Relaxed structures: WMo2ReS8

Biaxial strain was applied to WMo2ReS8 in the (0001) plane. Positive strain is tensile. The atoms and the rest of the lattice relaxed, so that the only stress is the imposed one.

WMo2ReS8 (P3m1), -0.5% biaxial strain in the (0001) plane, spin-polarized, relaxed in PBE+D3(BJ) (GPAW):
{"group": "P3m1", "cell": {"a": 3.133, "c": 24.075}, "sites": [["Mo", "1a", 0, 0, 0.3737], ["Mo", "1b", "1/3", "2/3", 0.6245], ["Re", "1b", "1/3", "2/3", 0.1257], ["S", "1a", 0, 0, 0.0605], ["S", "1a", 0, 0, 0.1911], ["S", "1a", 0, 0, 0.5592], ["S", "1a", 0, 0, 0.6898], ["S", "1b", "1/3", "2/3", 0.3083], ["S", "1b", "1/3", "2/3", 0.439], ["S", "1b", "1/3", "2/3", 0.8103], ["S", "1b", "1/3", "2/3", 0.9419], ["W", "1a", 0, 0, 0.8761]]}

WMo2ReS8 (P3m1), +0.5% biaxial strain in the (0001) plane, spin-polarized, relaxed in PBE+D3(BJ) (GPAW):
{"group": "P3m1", "cell": {"a": 3.164, "c": 23.955}, "sites": [["Mo", "1a", 0, 0, 0.3733], ["Mo", "1b", "1/3", "2/3", 0.6246], ["Re", "1b", "1/3", "2/3", 0.1256], ["S", "1a", 0, 0, 0.0614], ["S", "1a", 0, 0, 0.1901], ["S", "1a", 0, 0, 0.5594], ["S", "1a", 0, 0, 0.6897], ["S", "1b", "1/3", "2/3", 0.308], ["S", "1b", "1/3", "2/3", 0.4385], ["S", "1b", "1/3", "2/3", 0.8108], ["S", "1b", "1/3", "2/3", 0.9421], ["W", "1a", 0, 0, 0.8765]]}

WMo2ReS8 (P3m1), +1% biaxial strain in the (0001) plane, other dimensions held, spin-polarized, relaxed in PBE+D3(BJ) (GPAW):
{"group": "P3m1", "cell": {"a": 3.18, "c": 24.012}, "sites": [["Mo", "1a", 0, 0, 0.3731], ["Mo", "1b", "1/3", "2/3", 0.6245], ["Re", "1b", "1/3", "2/3", 0.1257], ["S", "1a", 0, 0, 0.062], ["S", "1a", 0, 0, 0.1895], ["S", "1a", 0, 0, 0.5597], ["S", "1a", 0, 0, 0.6893], ["S", "1b", "1/3", "2/3", 0.3082], ["S", "1b", "1/3", "2/3", 0.438], ["S", "1b", "1/3", "2/3", 0.8114], ["S", "1b", "1/3", "2/3", 0.9419], ["W", "1a", 0, 0, 0.8766]]}
